Relaxed structures: Sc3In3GaN7

Biaxial strain was applied to Sc3In3GaN7 in the (0001) plane. Positive strain is tensile. The atoms and the rest of the lattice relaxed, so that the only stress is the imposed one.

Sc3In3GaN7 (R3m), relaxed in r2SCAN:
{"group": "R3m", "cell": {"a": 3.208, "c": 54.802}, "sites": [["Ga", "3a", 0, 0, 0.2863], ["In", "3a", 0, 0, 0.5731], ["In", "3a", 0, 0, 0.8566], ["In", "3a", 0, 0, 0.9996], ["N", "3a", 0, 0, 0.0712], ["N", "3a", 0, 0, 0.2149], ["N", "3a", 0, 0, 0.358], ["N", "3a", 0, 0, 0.4983], ["N", "3a", 0, 0, 0.6409], ["N", "3a", 0, 0, 0.7851], ["N", "3a", 0, 0, 0.9318], ["Sc", "3a", 0, 0, 0.1421], ["Sc", "3a", 0, 0, 0.4281], ["Sc", "3a", 0, 0, 0.7141]]}

Sc3In3GaN7 (R3m), -1% biaxial strain in the (0001) plane, relaxed in r2SCAN:
{"group": "R3m", "cell": {"a": 3.176, "c": 55.058}, "sites": [["Ga", "3a", 0, 0, 0.2863], ["In", "3a", 0, 0, 0.5731], ["In", "3a", 0, 0, 0.8566], ["In", "3a", 0, 0, 0.9996], ["N", "3a", 0, 0, 0.0712], ["N", "3a", 0, 0, 0.2149], ["N", "3a", 0, 0, 0.358], ["N", "3a", 0, 0, 0.4983], ["N", "3a", 0, 0, 0.6409], ["N", "3a", 0, 0, 0.7851], ["N", "3a", 0, 0, 0.9318], ["Sc", "3a", 0, 0, 0.1421], ["Sc", "3a", 0, 0, 0.4281], ["Sc", "3a", 0, 0, 0.7142]]}

Sc3In3GaN7 (R3m), -1% biaxial strain in the (0001) plane, relaxed in PBEsol:
{"group": "R3m", "cell": {"a": 3.165, "c": 54.859}, "sites": [["Ga", "3a", 0, 0, 0.2864], ["In", "3a", 0, 0, 0.573], ["In", "3a", 0, 0, 0.8563], ["In", "3a", 0, 0, 0.9999], ["N", "3a", 0, 0, 0.0713], ["N", "3a", 0, 0, 0.2147], ["N", "3a", 0, 0, 0.3584], ["N", "3a", 0, 0, 0.4979], ["N", "3a", 0, 0, 0.641], ["N", "3a", 0, 0, 0.7849], ["N", "3a", 0, 0, 0.9319], ["Sc", "3a", 0, 0, 0.1419], ["Sc", "3a", 0, 0, 0.4281], ["Sc", "3a", 0, 0, 0.7144]]}

Sc3In3GaN7 (R3m), -0.5% biaxial strain in the (0001) plane, relaxed in r2SCAN:
{"group": "R3m", "cell": {"a": 3.192, "c": 54.93}, "sites": [["Ga", "3a", 0, 0, 0.2863], ["In", "3a", 0, 0, 0.5731], ["In", "3a", 0, 0, 0.8566], ["In", "3a", 0, 0, 0.9996], ["N", "3a", 0, 0, 0.0712], ["N", "3a", 0, 0, 0.2149], ["N", "3a", 0, 0, 0.358], ["N", "3a", 0, 0, 0.4983], ["N", "3a", 0, 0, 0.6409], ["N", "3a", 0, 0, 0.7851], ["N", "3a", 0, 0, 0.9318], ["Sc", "3a", 0, 0, 0.1421], ["Sc", "3a", 0, 0, 0.4281], ["Sc", "3a", 0, 0, 0.7141]]}

Sc3In3GaN7 (R3m), -0.5% biaxial strain in the (0001) plane, relaxed in PBEsol:
{"group": "R3m", "cell": {"a": 3.181, "c": 54.721}, "sites": [["Ga", "3a", 0, 0, 0.2864], ["In", "3a", 0, 0, 0.573], ["In", "3a", 0, 0, 0.8563], ["In", "3a", 0, 0, 0.9999], ["N", "3a", 0, 0, 0.0713], ["N", "3a", 0, 0, 0.2146], ["N", "3a", 0, 0, 0.3584], ["N", "3a", 0, 0, 0.4979], ["N", "3a", 0, 0, 0.641], ["N", "3a", 0, 0, 0.785], ["N", "3a", 0, 0, 0.9319], ["Sc", "3a", 0, 0, 0.1419], ["Sc", "3a", 0, 0, 0.4281], ["Sc", "3a", 0, 0, 0.7144]]}

Sc3In3GaN7 (R3m), +0.5% biaxial strain in the (0001) plane, relaxed in r2SCAN:
{"group": "R3m", "cell": {"a": 3.224, "c": 54.675}, "sites": [["Ga", "3a", 0, 0, 0.2863], ["In", "3a", 0, 0, 0.5731], ["In", "3a", 0, 0, 0.8566], ["In", "3a", 0, 0, 0.9996], ["N", "3a", 0, 0, 0.0712], ["N", "3a", 0, 0, 0.2148], ["N", "3a", 0, 0, 0.358], ["N", "3a", 0, 0, 0.4983], ["N", "3a", 0, 0, 0.6409], ["N", "3a", 0, 0, 0.7851], ["N", "3a", 0, 0, 0.9318], ["Sc", "3a", 0, 0, 0.1421], ["Sc", "3a", 0, 0, 0.4281], ["Sc", "3a", 0, 0, 0.7141]]}

Sc3In3GaN7 (R3m), +0.5% biaxial strain in the (0001) plane, relaxed in PBEsol:
{"group": "R3m", "cell": {"a": 3.212, "c": 54.448}, "sites": [["Ga", "3a", 0, 0, 0.2864], ["In", "3a", 0, 0, 0.573], ["In", "3a", 0, 0, 0.8563], ["In", "3a", 0, 0, 0.9999], ["N", "3a", 0, 0, 0.0713], ["N", "3a", 0, 0, 0.2146], ["N", "3a", 0, 0, 0.3584], ["N", "3a", 0, 0, 0.4979], ["N", "3a", 0, 0, 0.6411], ["N", "3a", 0, 0, 0.785], ["N", "3a", 0, 0, 0.9318], ["Sc", "3a", 0, 0, 0.1419], ["Sc", "3a", 0, 0, 0.4281], ["Sc", "3a", 0, 0, 0.7143]]}

Sc3In3GaN7 (R3m), +1% biaxial strain in the (0001) plane, relaxed in r2SCAN:
{"group": "R3m", "cell": {"a": 3.24, "c": 54.549}, "sites": [["Ga", "3a", 0, 0, 0.7137], ["In", "3a", 0, 0, 0.0004], ["In", "3a", 0, 0, 0.1434], ["In", "3a", 0, 0, 0.4269], ["N", "3a", 0, 0, 0.0683], ["N", "3a", 0, 0, 0.2149], ["N", "3a", 0, 0, 0.359], ["N", "3a", 0, 0, 0.5017], ["N", "3a", 0, 0, 0.642], ["N", "3a", 0, 0, 0.7852], ["N", "3a", 0, 0, 0.9288], ["Sc", "3a", 0, 0, 0.2859], ["Sc", "3a", 0, 0, 0.5719], ["Sc", "3a", 0, 0, 0.8579]]}

Sc3In3GaN7 (R3m), +1% biaxial strain in the (0001) plane, relaxed in PBEsol:
{"group": "R3m", "cell": {"a": 3.228, "c": 54.312}, "sites": [["Ga", "3a", 0, 0, 0.2864], ["In", "3a", 0, 0, 0.573], ["In", "3a", 0, 0, 0.8563], ["In", "3a", 0, 0, 0.9999], ["N", "3a", 0, 0, 0.0713], ["N", "3a", 0, 0, 0.2146], ["N", "3a", 0, 0, 0.3584], ["N", "3a", 0, 0, 0.4979], ["N", "3a", 0, 0, 0.6411], ["N", "3a", 0, 0, 0.785], ["N", "3a", 0, 0, 0.9318], ["Sc", "3a", 0, 0, 0.1419], ["Sc", "3a", 0, 0, 0.4281], ["Sc", "3a", 0, 0, 0.7143]]}

Sc3In3GaN7 (R3m), +1% biaxial strain in the (0001) plane, other dimensions held, relaxed in r2SCAN:
{"group": "R3m", "cell": {"a": 3.24, "c": 54.803}, "sites": [["Ga", "3a", 0, 0, 0.7137], ["In", "3a", 0, 0, 0.0004], ["In", "3a", 0, 0, 0.1434], ["In", "3a", 0, 0, 0.4269], ["N", "3a", 0, 0, 0.0683], ["N", "3a", 0, 0, 0.2149], ["N", "3a", 0, 0, 0.359], ["N", "3a", 0, 0, 0.5017], ["N", "3a", 0, 0, 0.642], ["N", "3a", 0, 0, 0.7852], ["N", "3a", 0, 0, 0.9288], ["Sc", "3a", 0, 0, 0.2859], ["Sc", "3a", 0, 0, 0.5719], ["Sc", "3a", 0, 0, 0.8579]]}

Sc3In3GaN7 (R3m), +1% biaxial strain in the (0001) plane, other dimensions held, relaxed in PBEsol:
{"group": "R3m", "cell": {"a": 3.228, "c": 54.584}, "sites": [["Ga", "3a", 0, 0, 0.2864], ["In", "3a", 0, 0, 0.573], ["In", "3a", 0, 0, 0.8563], ["In", "3a", 0, 0, 0.9999], ["N", "3a", 0, 0, 0.0713], ["N", "3a", 0, 0, 0.2146], ["N", "3a", 0, 0, 0.3584], ["N", "3a", 0, 0, 0.4979], ["N", "3a", 0, 0, 0.6411], ["N", "3a", 0, 0, 0.785], ["N", "3a", 0, 0, 0.9318], ["Sc", "3a", 0, 0, 0.1419], ["Sc", "3a", 0, 0, 0.4281], ["Sc", "3a", 0, 0, 0.7143]]}
